Relaxed structures from a DFT study of Ti on Si's site in Si3N4 (P63/m)

They can include metastable forms and reference structures, such as a clean host or a free molecule. Learned potentials proposed many of the starting structures, and made any amorphous part.

A periodic cell (N48Si35Ti, charge -2, net moment 2 μB), relaxed in HSE06:
84
Lattice="3.8028 -6.5866 5.8122 -7.6055 0 5.8122 -3.8028 -6.5866 -5.8122" pbc="T T T"
N -2.786 -8.754 -2.172
N -2.383 -4.569 -2.161
N -6.309 -6.45 -2.131
Si -4.016 -3.977 -2.111
N -1.12 -11.119 -1.011
Si -3.566 -9.303 -0.721
N -5.149 -8.561 -0.705
N -9.018 -6.796 -0.731
N -1.48 -6.755 -0.732
Si -6.228 -5.448 -0.724
Si -1.575 -5.035 -0.726
N -1.376 -1.97 -0.733
N -4.795 -4.469 -0.637
Ti -0.518 -10.354 0.734
N -7.596 -8.772 0.714
N -2.704 -8.84 0.733
N 0.052 -8.492 0.745
Si -6.001 -8.108 0.74
Si -8.981 -7.717 0.735
Si -1.374 -7.672 0.736
N -6.207 -6.391 0.747
N -2.392 -4.583 0.748
N -3.803 -2.216 0.742
Si -2.214 -1.528 0.728
Si -4 -3.933 0.766
Si -2.447 -12.051 2.212
Si -5.406 -11.665 2.18
N -3.83 -11 2.163
Si -3.569 -9.303 2.187
N -5.149 -8.552 2.185
N -9.004 -6.794 2.203
N -1.503 -6.762 2.209
Si -6.232 -5.441 2.195
Si 1.416 -5.418 2.194
Si -9.219 -5.049 2.152
Si -1.576 -5.044 2.203
N -7.591 -4.397 2.214
N -4.809 -4.442 2.201
N 0.019 -4.384 2.192
Si -7.387 -2.689 2.189
Si 0.22 -2.668 2.188
N -1.372 -1.973 2.19
N -1.091 -11.167 2.468
N -6.207 -11.193 3.62
Si -7.81 -10.522 3.587
N -7.596 -8.786 3.633
N -2.782 -8.779 3.639
Si -6.003 -8.114 3.649
Si 1.561 -8.143 3.61
Si -1.381 -7.761 3.626
N 1.293 -6.446 3.585
N -2.421 -4.597 3.648
Si -4.007 -3.914 3.627
N -6.571 -2.18 3.639
N -3.801 -2.215 3.622
Si -5.168 -1.153 3.64
N -0.023 -8.829 3.658
Si -8.979 -7.74 3.651
N -6.191 -6.384 3.651
Si -2.212 -1.543 3.655
Si -5.417 -11.639 5.123
N -3.791 -10.988 5.072
Si -3.585 -9.283 5.09
N -5.139 -8.529 5.088
N -1.435 -6.813 5.088
Si 1.353 -5.461 5.052
Si -6.197 -5.413 5.093
Si -1.605 -5.085 5.094
N -7.581 -4.38 5.108
N -4.812 -4.383 5.059
N -0.035 -4.414 5.092
Si -7.389 -2.661 5.09
N -6.189 -11.213 6.543
N -2.771 -8.785 6.546
Si -5.972 -8.041 6.542
Si -1.378 -7.758 6.54
N 1.373 -6.408 6.537
N -6.066 -6.308 6.538
N -2.442 -4.631 6.534
Si -4.009 -3.901 6.509
N -6.586 -2.157 6.546
N -4.806 -4.381 7.931
N -5.142 -8.536 7.994
N -1.426 -6.808 7.988

A periodic cell (N48Si35Ti), relaxed in DD-RSH-CAM:
84
Lattice="3.8028 -6.5866 5.8122 -7.6055 0 5.8122 -3.8028 -6.5866 -5.8122" pbc="T T T"
N -2.785 -8.763 -2.178
N -6.231 -6.404 -2.152
N -2.415 -4.608 -2.175
Si -4.013 -3.924 -2.126
N -1.089 -11.022 -0.869
Si -3.588 -9.274 -0.728
N -5.167 -8.555 -0.72
N -9.004 -6.806 -0.734
N -1.43 -6.781 -0.732
Si -6.216 -5.436 -0.712
Si -1.582 -5.056 -0.723
N -4.805 -4.429 -0.682
N -1.376 -1.959 -0.731
Ti -0.271 -10.5 0.728
N -7.596 -8.781 0.719
N -2.748 -8.802 0.728
N 0.026 -8.658 0.728
Si -6.008 -8.104 0.729
Si -8.98 -7.744 0.726
Si -1.39 -7.704 0.728
N -6.196 -6.382 0.739
N -2.409 -4.604 0.735
Si -3.997 -3.912 0.747
N -3.796 -2.195 0.729
Si -2.207 -1.512 0.726
Si -2.466 -12.042 2.214
Si -5.407 -11.665 2.172
N -3.825 -10.985 2.176
Si -3.591 -9.274 2.182
N -5.169 -8.551 2.178
N -9.003 -6.804 2.186
N -1.435 -6.783 2.189
Si -6.211 -5.429 2.185
Si 1.39 -5.417 2.169
Si -9.168 -5.081 2.193
Si -1.581 -5.058 2.187
N -7.587 -4.389 2.195
N -4.807 -4.415 2.186
N 0.007 -4.383 2.183
Si -7.391 -2.674 2.181
Si 0.212 -2.667 2.179
N -1.372 -1.961 2.182
N -1.088 -11.03 2.322
N -6.229 -11.212 3.626
Si -7.813 -10.498 3.581
N -7.598 -8.782 3.629
N -2.786 -8.766 3.631
N -0.006 -8.795 3.639
Si -6.007 -8.101 3.633
Si 1.583 -8.117 3.622
Si -8.986 -7.747 3.637
Si -1.384 -7.749 3.631
N -6.19 -6.376 3.636
N 1.368 -6.401 3.6
N -2.421 -4.612 3.634
Si -4.003 -3.911 3.628
N -6.585 -2.173 3.632
N -3.797 -2.203 3.625
Si -2.211 -1.529 3.641
Si -5.176 -1.164 3.628
Si 1.339 -5.454 5.048
Si -5.367 -11.671 5.069
N -3.786 -10.977 5.072
Si -3.589 -9.262 5.084
N -5.167 -8.546 5.083
N -1.41 -6.801 5.085
Si -6.213 -5.412 5.077
Si -1.601 -5.077 5.084
N -7.599 -4.381 5.088
N -4.815 -4.395 5.068
N -0.019 -4.398 5.084
Si -7.395 -2.665 5.084
N -6.157 -11.244 6.537
N -2.782 -8.769 6.538
Si -5.981 -8.056 6.534
Si -1.38 -7.751 6.536
N 1.416 -6.369 6.536
N -6.152 -6.34 6.527
N -2.434 -4.628 6.531
Si -4.008 -3.908 6.515
N -6.588 -2.167 6.538
N -5.169 -8.547 7.987
N -1.405 -6.801 7.986
N -4.815 -4.401 7.953

A periodic cell (N48Si35Ti, charge -1, net moment 1 μB), relaxed in DD-RSH-CAM:
84
Lattice="3.8028 -6.5866 5.8122 -7.6055 0 5.8122 -3.8028 -6.5866 -5.8122" pbc="T T T"
N -2.789 -8.754 -2.179
N -2.404 -4.595 -2.178
N -6.254 -6.42 -2.142
Si -4.018 -3.938 -2.113
N -1.126 -11.031 -0.954
Si -3.577 -9.286 -0.727
N -5.159 -8.56 -0.717
N -8.991 -6.816 -0.743
N -1.452 -6.767 -0.738
Si -6.212 -5.44 -0.712
Si -1.582 -5.046 -0.731
N -4.795 -4.442 -0.655
N -1.376 -1.955 -0.735
Ti -0.341 -10.482 0.729
N -7.591 -8.781 0.71
N -2.737 -8.811 0.728
N 0.02 -8.579 0.733
Si -6.003 -8.106 0.731
Si -8.975 -7.737 0.725
Si -1.384 -7.684 0.73
N -6.193 -6.386 0.744
N -2.396 -4.591 0.738
N -3.794 -2.194 0.734
Si -2.206 -1.504 0.725
Si -3.99 -3.913 0.756
Si -2.456 -12.036 2.225
Si -5.409 -11.667 2.175
N -3.832 -10.992 2.169
Si -3.582 -9.286 2.182
N -5.161 -8.553 2.178
N -8.987 -6.811 2.193
N -1.465 -6.769 2.199
Si -6.211 -5.432 2.188
Si 1.401 -5.416 2.166
Si -9.175 -5.081 2.17
Si -1.576 -5.051 2.191
N -7.579 -4.392 2.205
N -4.8 -4.423 2.19
N 0.014 -4.379 2.185
Si -7.396 -2.679 2.181
Si 0.216 -2.663 2.179
N -1.371 -1.959 2.182
N -1.123 -11.044 2.407
N -6.222 -11.214 3.624
Si -7.815 -10.508 3.572
N -7.593 -8.785 3.624
N -2.793 -8.762 3.634
Si -6.004 -8.108 3.637
Si 1.572 -8.122 3.613
Si -1.386 -7.751 3.629
Si -8.98 -7.748 3.641
N -6.184 -6.379 3.639
N 1.34 -6.413 3.587
N -2.416 -4.602 3.638
Si -3.999 -3.912 3.626
N -6.582 -2.174 3.63
N -3.794 -2.21 3.617
Si -2.21 -1.532 3.646
Si -5.17 -1.167 3.626
N -0.013 -8.802 3.653
Si 1.351 -5.448 5.035
Si -5.372 -11.673 5.089
N -3.777 -10.981 5.063
Si -3.593 -9.268 5.084
N -5.164 -8.543 5.086
N -1.418 -6.804 5.086
Si -6.207 -5.409 5.077
Si -1.6 -5.08 5.087
N -7.593 -4.377 5.09
N -4.811 -4.39 5.059
N -0.026 -4.405 5.084
Si -7.395 -2.659 5.082
N -6.131 -11.281 6.535
N -2.781 -8.774 6.539
Si -6 -8.053 6.534
Si -1.382 -7.755 6.535
N 1.419 -6.366 6.535
N -6.123 -6.324 6.522
N -2.436 -4.633 6.529
Si -4.004 -3.906 6.506
N -6.587 -2.161 6.536
N -4.809 -4.396 7.931
N -5.167 -8.545 7.985
N -1.41 -6.806 7.984

A periodic cell (N48Si35Ti, charge -2), relaxed in DD-RSH-CAM:
84
Lattice="3.8028 -6.5866 5.8122 -7.6055 0 5.8122 -3.8028 -6.5866 -5.8122" pbc="T T T"
N -2.793 -8.745 -2.172
N -6.259 -6.399 -2.19
N -2.379 -4.592 -2.145
Si -3.975 -3.922 -2.059
N -1.065 -11.027 -1.036
Si -6.228 -5.443 -0.758
Si -3.591 -9.281 -0.72
N -5.166 -8.539 -0.719
N -9.015 -6.809 -0.737
N -1.442 -6.773 -0.73
Si -1.563 -5.054 -0.713
N -1.38 -2.002 -0.722
N -4.798 -4.458 -0.634
Ti -0.549 -10.52 0.731
N -7.595 -8.776 0.704
N -2.739 -8.801 0.731
N -0.009 -8.623 0.738
Si -6.009 -8.091 0.726
Si -8.984 -7.734 0.729
Si -1.381 -7.691 0.739
N -6.217 -6.376 0.734
Si -2.232 -1.584 0.735
N -2.396 -4.609 0.754
Si -4.006 -3.957 0.778
N -3.823 -2.251 0.755
Si -2.38 -11.956 2.073
Si -5.379 -11.671 2.171
N -3.824 -10.979 2.165
Si -3.587 -9.284 2.182
N -5.159 -8.531 2.177
N -9.007 -6.8 2.193
N -1.458 -6.777 2.211
Si -6.241 -5.432 2.188
Si 1.42 -5.43 2.22
Si -9.222 -5.066 2.162
Si -1.564 -5.058 2.206
N -7.61 -4.39 2.199
N -4.814 -4.448 2.212
N 0.026 -4.39 2.196
Si -7.417 -2.676 2.187
Si 0.215 -2.677 2.192
N -1.381 -2.006 2.193
N -1.055 -11.056 2.496
Si -7.771 -10.489 3.527
N -6.195 -11.201 3.605
N -7.586 -8.764 3.592
N -2.799 -8.76 3.642
Si -6.004 -8.094 3.636
Si 1.576 -8.083 3.646
Si -1.384 -7.755 3.646
Si -8.982 -7.743 3.64
N -6.196 -6.372 3.649
N 1.37 -6.389 3.648
N -2.418 -4.616 3.646
Si -3.998 -3.918 3.633
N -6.589 -2.18 3.636
N -3.8 -2.213 3.626
Si -2.218 -1.497 3.635
Si -5.174 -1.165 3.631
N -0.002 -8.785 3.698
Si -5.41 -11.658 5.105
N -3.802 -10.98 5.08
Si -3.607 -9.271 5.091
N -5.179 -8.541 5.092
N -1.433 -6.811 5.1
Si -6.199 -5.424 5.104
Si -1.583 -5.083 5.092
N -7.577 -4.388 5.112
N -4.806 -4.402 5.065
N -0.028 -4.391 5.086
Si -7.394 -2.671 5.092
Si 1.424 -5.363 5.196
N -6.226 -11.277 6.537
N -2.797 -8.776 6.547
Si -1.382 -7.77 6.544
N 1.362 -6.489 6.539
N -2.425 -4.63 6.531
Si -3.993 -3.907 6.499
N -6.589 -2.167 6.546
Si -6.031 -8.081 6.551
N -6.132 -6.344 6.551
N -4.799 -4.391 7.912
N -5.184 -8.545 8.003
N -1.425 -6.815 7.986

A periodic cell (N48Si35Ti, charge -3, net moment 1 μB), relaxed in DD-RSH-CAM:
84
Lattice="3.8028 -6.5866 5.8122 -7.6055 0 5.8122 -3.8028 -6.5866 -5.8122" pbc="T T T"
N -2.8 -8.739 -2.171
N -6.315 -6.405 -2.193
N -2.349 -4.566 -2.137
Si -3.975 -3.964 -2.069
N -1.041 -11.113 -1.069
Si -6.239 -5.452 -0.782
Si -3.606 -9.278 -0.721
N -5.177 -8.526 -0.719
N -9.031 -6.8 -0.733
N -1.45 -6.764 -0.732
Si -1.556 -5.045 -0.712
N -1.39 -2.02 -0.722
N -4.797 -4.487 -0.633
Ti -0.559 -10.456 0.732
N -7.605 -8.77 0.704
N -2.745 -8.784 0.728
N 0.01 -8.566 0.737
Si -6.02 -8.081 0.724
Si -8.993 -7.722 0.73
Si -1.382 -7.676 0.739
N -6.234 -6.371 0.734
Si -2.258 -1.622 0.735
N -2.394 -4.614 0.757
Si -4.017 -3.987 0.774
N -3.846 -2.291 0.754
Si -2.365 -11.91 1.947
Si -5.376 -11.665 2.173
N -3.837 -10.962 2.174
Si -3.6 -9.277 2.179
N -5.17 -8.517 2.176
N -9.012 -6.792 2.195
N -1.471 -6.774 2.213
Si -6.248 -5.434 2.19
Si 1.423 -5.43 2.245
Si -1.563 -5.056 2.212
Si -9.222 -5.047 2.159
N -4.812 -4.469 2.217
N -7.601 -4.385 2.216
N 0.024 -4.389 2.194
Si -7.415 -2.673 2.192
Si 0.207 -2.677 2.194
N -1.392 -2.022 2.195
N -0.979 -11.21 2.519
Si -7.776 -10.511 3.536
N -6.183 -11.183 3.601
N -7.598 -8.77 3.602
N -2.8 -8.761 3.635
Si -6.015 -8.097 3.642
Si 1.56 -8.079 3.647
Si -1.379 -7.762 3.644
Si -8.987 -7.74 3.64
N -2.428 -4.62 3.645
Si -4 -3.917 3.629
N -6.588 -2.175 3.642
N -3.809 -2.216 3.622
Si -2.232 -1.479 3.629
Si -5.173 -1.153 3.634
N -0.014 -8.811 3.683
N -6.206 -6.373 3.656
N 1.327 -6.398 3.651
Si -5.412 -11.639 5.11
N -3.797 -10.974 5.074
Si -3.603 -9.272 5.089
N -5.17 -8.529 5.09
N -1.449 -6.818 5.098
Si -6.193 -5.418 5.111
Si -1.588 -5.086 5.091
N -7.57 -4.385 5.123
N -4.804 -4.396 5.06
N -0.051 -4.379 5.072
Si -7.399 -2.668 5.094
Si 1.427 -5.324 5.303
N -6.182 -11.228 6.54
N -2.799 -8.774 6.549
Si -1.376 -7.773 6.544
N 1.254 -6.567 6.533
N -2.432 -4.631 6.529
Si -3.996 -3.903 6.5
N -6.596 -2.159 6.55
Si -6.014 -8.058 6.555
N -6.107 -6.325 6.557
N -4.802 -4.381 7.906
N -5.178 -8.537 8.008
N -1.443 -6.814 7.985

A periodic cell (N48Si35Ti, charge -4), relaxed in DD-RSH-CAM:
84
Lattice="3.8028 -6.5866 5.8122 -7.6055 0 5.8122 -3.8028 -6.5866 -5.8122" pbc="T T T"
N -2.768 -8.759 -2.195
N -6.279 -6.364 -2.2
N -2.397 -4.575 -2.172
Si -6.029 -8.083 -2.12
N -5.289 -8.521 -0.719
N -9.021 -6.782 -0.732
N -1.416 -6.756 -0.738
Si -6.227 -5.434 -0.747
Si -1.579 -5.047 -0.739
N -4.797 -4.445 -0.694
N -1.413 -1.972 -0.724
Si -2.785 -9.633 -0.602
Ti -0.641 -10.411 0.47
Si -6.023 -8.09 0.683
Si -9.012 -7.718 0.742
N -6.239 -6.35 0.741
N -2.412 -4.591 0.727
Si -4.017 -3.93 0.734
N -3.839 -2.218 0.728
N -7.647 -8.765 0.754
N -2.823 -8.619 0.847
N 0.016 -8.555 0.797
Si -1.385 -7.672 0.75
Si -2.243 -1.543 0.752
Si -2.403 -11.965 2.13
Si -5.339 -11.622 2.131
N -3.791 -10.929 2.117
Si -9.214 -5.043 2.143
Si -3.637 -9.208 2.195
N -5.224 -8.52 2.194
N -8.998 -6.788 2.207
N -1.449 -6.73 2.22
Si -6.245 -5.426 2.188
Si 1.384 -5.419 2.2
Si -1.578 -5.026 2.191
N -7.595 -4.368 2.227
N -4.821 -4.427 2.184
N 0.007 -4.359 2.16
Si -7.416 -2.659 2.201
Si 0.179 -2.64 2.231
N -1.419 -1.99 2.201
N -1.054 -11.024 2.34
N -6.076 -11.117 3.563
Si -7.729 -10.626 3.562
Si -0.205 -10.508 3.647
Si 1.545 -8.078 3.631
Si -1.397 -7.721 3.641
N 1.287 -6.401 3.601
N -2.446 -4.588 3.619
Si -4.015 -3.878 3.615
N -3.846 -2.18 3.585
N -6.608 -2.143 3.648
Si -5.195 -1.127 3.629
N -7.598 -8.85 3.665
N -0.031 -8.782 3.675
N -2.823 -8.719 3.661
Si -6.039 -8.12 3.652
Si -8.975 -7.78 3.655
N -6.217 -6.374 3.65
N -8.269 -11.643 4.749
N 0.015 -4.447 4.998
Si -5.396 -11.623 5.102
N -3.776 -10.953 5.075
Si -3.608 -9.247 5.1
N -5.173 -8.513 5.105
N -1.458 -6.776 5.095
Si -6.217 -5.4 5.09
Si -1.563 -5.016 5.055
N -7.596 -4.357 5.097
N -4.818 -4.378 5.056
Si -7.423 -2.634 5.103
Si 1.497 -5.396 5.168
N -6.146 -11.178 6.531
Si -1.394 -7.73 6.533
N -6.13 -6.313 6.532
N -2.419 -4.597 6.508
Si -4.002 -3.886 6.509
N -2.799 -8.754 6.56
Si -6.021 -8.056 6.56
N 1.365 -6.45 6.57
N -6.633 -2.129 6.554
N -4.793 -4.425 7.929
N -5.171 -8.517 8.011
N -1.431 -6.775 7.976

A periodic cell (N48Si35Ti, charge +1, net moment 1 μB), relaxed in DD-RSH-CAM:
84
Lattice="3.8028 -6.5866 5.8122 -7.6055 0 5.8122 -3.8028 -6.5866 -5.8122" pbc="T T T"
N -2.786 -8.777 -2.188
N -2.442 -4.614 -2.176
N -6.234 -6.399 -2.149
N -1.085 -11.03 -0.864
Si -3.59 -9.276 -0.731
N -5.163 -8.547 -0.716
N -8.996 -6.801 -0.731
N -1.434 -6.796 -0.734
Si -6.217 -5.437 -0.707
Si -1.662 -5.103 -0.737
N -4.812 -4.425 -0.679
N -1.386 -1.948 -0.737
Ti -0.269 -10.504 0.727
N -7.593 -8.78 0.719
N -2.75 -8.81 0.725
N 0.024 -8.663 0.728
Si -6.004 -8.104 0.733
Si -8.966 -7.74 0.722
Si -1.395 -7.718 0.734
N -2.411 -4.604 0.724
Si -4.005 -3.902 0.743
N -3.8 -2.191 0.728
Si -2.217 -1.503 0.729
N -6.201 -6.376 0.75
N 0.006 -4.383 2.086
Si -2.469 -12.04 2.215
Si -5.405 -11.661 2.172
N -3.825 -10.985 2.182
Si -3.586 -9.278 2.185
N -5.165 -8.558 2.177
N -9.006 -6.813 2.19
N -1.44 -6.784 2.185
Si -6.184 -5.443 2.198
Si 1.399 -5.416 2.159
Si -9.19 -5.1 2.207
Si -1.587 -5.067 2.179
N -4.801 -4.414 2.187
Si 0.205 -2.658 2.17
Si -7.395 -2.645 2.193
N -1.374 -1.955 2.178
N -1.091 -11.028 2.313
N -7.586 -4.39 2.343
N -6.222 -11.212 3.631
Si -7.81 -10.511 3.584
N -7.597 -8.794 3.629
N -2.787 -8.772 3.638
N -0.014 -8.791 3.639
Si -6.003 -8.13 3.631
Si 1.565 -8.105 3.615
Si -8.984 -7.769 3.632
Si -1.394 -7.746 3.632
N -6.171 -6.397 3.636
N 1.359 -6.391 3.591
N -2.41 -4.607 3.626
Si -3.986 -3.9 3.621
N -3.788 -2.197 3.625
N -6.577 -2.147 3.631
Si -2.202 -1.522 3.644
Si -5.154 -1.147 3.627
Si -0.238 -10.5 3.684
Si 1.338 -5.453 5.048
N -7.599 -4.381 5.019
Si -5.366 -11.668 5.078
N -3.785 -10.978 5.115
Si -3.588 -9.265 5.092
N -5.167 -8.553 5.087
N -1.419 -6.802 5.085
Si -6.132 -5.456 5.063
Si -1.598 -5.079 5.083
N -4.8 -4.391 5.064
N -0.019 -4.398 5.061
Si -7.396 -2.57 5.072
Si -5.986 -8.07 6.53
Si -1.382 -7.745 6.539
N 1.407 -6.366 6.536
N -6.155 -6.344 6.517
N -2.429 -4.624 6.529
Si -3.995 -3.905 6.52
N -6.585 -2.166 6.529
N -6.146 -11.24 6.553
N -2.783 -8.776 6.551
N -5.173 -8.541 7.99
N -1.402 -6.796 7.986
N -4.811 -4.403 7.951

A periodic cell (N48Si35Ti, charge +2), relaxed in DD-RSH-CAM:
84
Lattice="3.8028 -6.5866 5.8122 -7.6055 0 5.8122 -3.8028 -6.5866 -5.8122" pbc="T T T"
N -2.782 -8.774 -2.187
N -2.423 -4.538 -2.175
N -6.266 -6.438 -2.13
N -1.168 -11.06 -0.92
Si -3.613 -9.326 -0.781
N -1.526 -6.735 -0.758
N -5.146 -8.549 -0.704
N -9.055 -6.731 -0.699
Si -6.229 -5.447 -0.711
Si -1.585 -4.969 -0.742
N -4.819 -4.426 -0.686
N -1.365 -1.983 -0.729
Ti -0.691 -10.367 0.723
N -2.676 -8.866 0.719
N -7.616 -8.769 0.745
Si -6.02 -8.107 0.733
Si -8.993 -7.708 0.731
Si -1.974 -7.318 0.722
N -6.203 -6.385 0.741
N -2.449 -4.675 0.74
N -3.776 -2.209 0.715
Si -2.194 -1.526 0.726
Si -4.033 -3.913 0.753
Si -2.52 -12.104 2.235
N -3.852 -11.013 2.169
Si -3.607 -9.331 2.225
N -5.143 -8.539 2.171
N -9.064 -6.734 2.173
N -1.512 -6.747 2.201
Si 1.369 -5.465 2.16
Si -6.231 -5.433 2.185
Si -9.188 -4.992 2.208
Si -1.589 -4.983 2.221
N -7.592 -4.372 2.194
N -4.829 -4.416 2.195
N 0.009 -4.392 2.174
Si -7.288 -2.673 2.214
Si 0.22 -2.671 2.166
N -1.376 -1.992 2.187
N -1.149 -11.088 2.361
N 0.013 -8.793 3.526
N -6.252 -11.164 3.612
Si -7.852 -10.496 3.578
N -2.712 -8.824 3.599
Si -5.982 -8.086 3.635
Si 1.624 -8.128 3.613
Si -1.36 -7.761 3.626
Si -9.007 -7.73 3.61
N -6.243 -6.381 3.628
N 1.306 -6.435 3.589
N -2.445 -4.585 3.65
Si -4.045 -3.906 3.646
Si -2.213 -1.553 3.65
Si -0.241 -10.505 3.672
N -7.609 -8.759 3.699
N -6.512 -2.203 3.676
N -3.804 -2.199 3.664
Si -5.163 -1.13 3.662
Si -5.392 -11.587 5.043
N -4.987 -8.423 5.012
Si 1.278 -5.509 5.029
N -3.79 -10.966 5.073
Si -3.494 -9.27 5.071
N -1.41 -6.814 5.075
Si -6.234 -5.46 5.085
Si -1.643 -5.091 5.093
N -7.593 -4.388 5.108
N -4.839 -4.436 5.086
N -0.053 -4.423 5.088
Si -7.367 -2.667 5.095
N -6.222 -10.953 6.531
N -6.716 -9.563 6.522
N -2.715 -8.802 6.542
Si -5.705 -8.118 6.531
Si -1.348 -7.751 6.543
N -6.254 -6.473 6.526
N 1.38 -6.389 6.536
N -2.464 -4.629 6.532
Si -4.038 -3.907 6.517
N -6.578 -2.161 6.546
N -4.842 -4.428 7.942
N -4.984 -8.429 8.047
N -1.408 -6.8 7.998
Si -1.643 -5.085 7.976

A periodic cell (N48Si35Ti, charge +1, net moment 1 μB), relaxed in DD-RSH-CAM:
84
Lattice="3.8028 -6.5866 5.8122 -7.6055 0 5.8122 -3.8028 -6.5866 -5.8122" pbc="T T T"
N -2.796 -8.764 -2.185
N -2.422 -4.552 -2.174
N -6.26 -6.423 -2.144
N -1.173 -11.015 -0.891
Si -3.625 -9.316 -0.769
N -5.166 -8.551 -0.71
N -9.052 -6.741 -0.7
N -1.51 -6.746 -0.749
Si -6.223 -5.441 -0.717
Si -1.604 -4.998 -0.724
N -4.815 -4.421 -0.695
N -1.363 -1.969 -0.727
Ti -0.772 -10.165 0.726
N -2.718 -8.901 0.717
N -7.622 -8.773 0.744
Si -6.025 -8.105 0.73
Si -9.001 -7.716 0.732
Si -1.592 -7.57 0.718
N -6.208 -6.383 0.737
N -2.432 -4.593 0.738
Si -4.025 -3.904 0.744
N -3.791 -2.196 0.715
Si -2.204 -1.521 0.726
Si -2.502 -12.074 2.221
N -3.861 -11.009 2.176
Si -3.616 -9.32 2.209
N -5.161 -8.544 2.171
N -1.494 -6.755 2.188
N -9.06 -6.744 2.171
Si 1.357 -5.467 2.167
Si -6.228 -5.431 2.182
Si -9.189 -5.002 2.202
Si -1.607 -5.01 2.196
N -7.588 -4.375 2.203
N -4.827 -4.412 2.189
N -0.002 -4.396 2.176
Si -7.296 -2.677 2.215
Si 0.208 -2.676 2.172
N -1.38 -1.977 2.187
N -1.151 -11.042 2.335
N 0.015 -8.786 3.531
N -6.254 -11.17 3.621
Si -7.856 -10.5 3.599
N -2.723 -8.81 3.593
Si -5.989 -8.089 3.633
Si 1.623 -8.114 3.619
Si -9.013 -7.722 3.617
Si -1.365 -7.748 3.617
N -6.237 -6.381 3.624
N 1.316 -6.42 3.606
N -2.453 -4.599 3.641
Si -4.045 -3.91 3.644
Si -2.219 -1.541 3.645
Si -0.236 -10.506 3.653
N -7.614 -8.76 3.7
N -6.517 -2.212 3.68
N -3.808 -2.199 3.658
Si -5.17 -1.136 3.663
N -4.992 -8.419 5.01
Si 1.292 -5.48 5.046
Si -5.391 -11.594 5.056
N -3.785 -10.966 5.062
Si -3.5 -9.268 5.063
N -1.424 -6.812 5.075
Si -6.245 -5.463 5.086
Si -1.646 -5.09 5.087
N -7.604 -4.397 5.109
N -4.844 -4.441 5.089
N -0.064 -4.419 5.079
Si -7.378 -2.677 5.099
N -6.188 -10.995 6.535
N -6.694 -9.604 6.528
N -2.724 -8.802 6.542
Si -5.726 -8.146 6.534
Si -1.361 -7.744 6.542
N -6.262 -6.485 6.529
N 1.369 -6.388 6.537
N -2.469 -4.632 6.532
Si -4.043 -3.912 6.525
N -6.586 -2.169 6.549
N -1.427 -6.802 8.002
Si -1.646 -5.084 7.982
N -4.846 -4.435 7.953
N -4.984 -8.419 8.053

A periodic cell (N48Si35Ti, charge -2, net moment 2 μB), relaxed in DD-RSH-CAM:
84
Lattice="3.8028 -6.5866 5.8122 -7.6055 0 5.8122 -3.8028 -6.5866 -5.8122" pbc="T T T"
N -2.795 -8.755 -2.171
N -2.388 -4.576 -2.164
N -6.307 -6.446 -2.123
Si -4.023 -3.975 -2.108
N -1.144 -11.107 -1.026
Si -3.57 -9.304 -0.717
N -5.154 -8.565 -0.707
N -9.007 -6.811 -0.733
N -1.48 -6.759 -0.736
Si -6.222 -5.448 -0.713
Si -1.579 -5.041 -0.727
N -1.383 -1.963 -0.733
N -4.793 -4.466 -0.632
Ti -0.461 -10.376 0.735
N -7.593 -8.776 0.713
N -2.713 -8.833 0.734
N 0.056 -8.464 0.746
Si -6.002 -8.107 0.738
Si -8.981 -7.728 0.735
Si -1.374 -7.669 0.737
N -2.39 -4.585 0.749
N -3.802 -2.21 0.743
Si -2.216 -1.515 0.729
N -6.201 -6.39 0.755
Si -3.993 -3.928 0.764
Si -2.456 -12.052 2.228
Si -5.411 -11.669 2.183
N -3.838 -11.002 2.166
Si -3.577 -9.302 2.185
N -5.158 -8.554 2.184
N -8.994 -6.806 2.202
N -1.502 -6.766 2.213
Si -6.221 -5.436 2.198
Si 1.413 -5.412 2.184
Si -9.199 -5.063 2.159
Si -1.575 -5.052 2.202
N -7.579 -4.394 2.22
N -4.799 -4.437 2.2
N 0.016 -4.381 2.194
Si -7.392 -2.685 2.19
Si 0.214 -2.665 2.188
N -1.377 -1.967 2.191
N -1.123 -11.147 2.485
N -6.213 -11.204 3.625
Si -7.817 -10.526 3.583
N -7.597 -8.789 3.637
N -2.792 -8.774 3.635
Si 1.556 -8.137 3.607
Si -1.386 -7.765 3.63
Si -8.983 -7.748 3.649
N 1.289 -6.439 3.577
N -2.417 -4.599 3.646
Si -4.001 -3.915 3.628
N -6.578 -2.177 3.641
N -3.8 -2.218 3.621
Si -5.17 -1.161 3.638
N -0.024 -8.828 3.656
Si -6.006 -8.115 3.651
N -6.187 -6.383 3.65
Si -2.217 -1.539 3.657
Si 1.349 -5.463 5.039
Si -5.396 -11.656 5.115
N -3.779 -10.984 5.066
Si -3.59 -9.278 5.088
N -5.146 -8.53 5.091
N -1.431 -6.815 5.09
Si -6.197 -5.403 5.086
Si -1.605 -5.088 5.094
N -7.588 -4.377 5.103
N -4.808 -4.38 5.058
N -0.038 -4.417 5.091
Si -7.398 -2.658 5.09
N -6.137 -11.243 6.542
N -2.778 -8.785 6.546
Si -5.974 -8.025 6.543
Si -1.383 -7.762 6.541
N 1.377 -6.395 6.539
N -6.067 -6.293 6.529
N -2.441 -4.637 6.533
Si -4.004 -3.903 6.509
N -6.592 -2.159 6.545
N -4.805 -4.384 7.927
N -5.148 -8.536 7.995
N -1.422 -6.811 7.988
